Na6CrP4 (P63mc)

The starting structure is that of Na6WP4 (P63mc), with W replaced by Cr.

VASP relaxed the atoms and the lattice in PBE, with PBE PAW potentials (Na_pv, P, Cr_pv), a 520 eV cutoff, Gaussian smearing of 0.1 eV and 4×4×4 k-points along the computed cell's own vectors. The spins are collinear and spin–orbit coupling is left out, so no moment has an orbital part. An atom's moment is the part within a sphere round it, so the atoms' moments needn't add up to the cell's.

Computing times, on virtual CPUs of a shared Intel Xeon server
Method | k-points | Work | Runs | Total CPU time
PBE (VASP) | 4×4×4 | 1 cell of 22 atoms, relaxed | 3 | 72 min
A total includes any relaxation, mostly from another method's geometry, and further runs for band edges, spin states, other properties or references, whose cells and meshes can differ.

The PBE formation energy is against the pure elements, each relaxed by the same method, and has no fitted corrections. In a test on known compounds, such values lay typically 0.05 eV per atom from measured enthalpies, and over 0.18 in one case of ten. It doesn't show whether the crystal is stable against other compounds.

The crystal is hexagonal (P63mc). Its 22-atom cell in JSON:
{"lattice_angstrom": [[9.0254, 0.0, 0.0], [-4.5127, 7.8163, 0.0], [0.0, 0.0, 7.0875]], "species": ["Na", "Na", "Na", "Na", "Na", "Na", "Na", "Na", "Na", "Na", "Na", "Na", "P", "P", "P", "P", "P", "P", "P", "P", "Cr", "Cr"], "fractional": [[0.2928, 0.1464, 0.7884], [0.1464, 0.2928, 0.2884], [0.4693, 0.9386, 0.606], [0.5307, 0.4693, 0.106], [0.9386, 0.4693, 0.106], [0.0614, 0.5307, 0.606], [0.4693, 0.5307, 0.606], [0.5307, 0.0614, 0.106], [0.8536, 0.7072, 0.7884], [0.8536, 0.1464, 0.7884], [0.7072, 0.8536, 0.2884], [0.1464, 0.8536, 0.2884], [0.6029, 0.8015, 0.8967], [0.1985, 0.8015, 0.8967], [0.6667, 0.3333, 0.8063], [0.3333, 0.6667, 0.3063], [0.1985, 0.3971, 0.8967], [0.8015, 0.6029, 0.3967], [0.3971, 0.1985, 0.3967], [0.8015, 0.1985, 0.3967], [0.3333, 0.6667, 0.9951], [0.6667, 0.3333, 0.4951]]}

Spin moments in μB, in the same order of atoms:
PBE: 0.00 0.00 0.00 0.00 0.00 0.00 0.00 0.00 0.00 0.00 0.00 0.00 0.00 0.00 0.00 0.00 0.00 0.00 0.00 0.00 0.00 0.00

Property | Method and value
Net spin moment of the 22-atom cell | PBE gives 0.00 μB
Formation energy | PBE gives −0.358 eV/atom
Volume | PBE gives 22.73 Å³ per atom

In PBE the state given has no atom with a moment of 0.1 μB or more, and a gap at the computed k-points. Its spins started with sizes of 3 μB on Cr. The crystal was first relaxed from a start with parallel spins, and one other pattern of signs was then tried at that geometry. That ended with much the same moments as the first. An order that wasn't tried may lie lower. The relaxation kept the symmetry of the atoms and their starting spins. Any distortions of under 0.02 Å were then averaged out.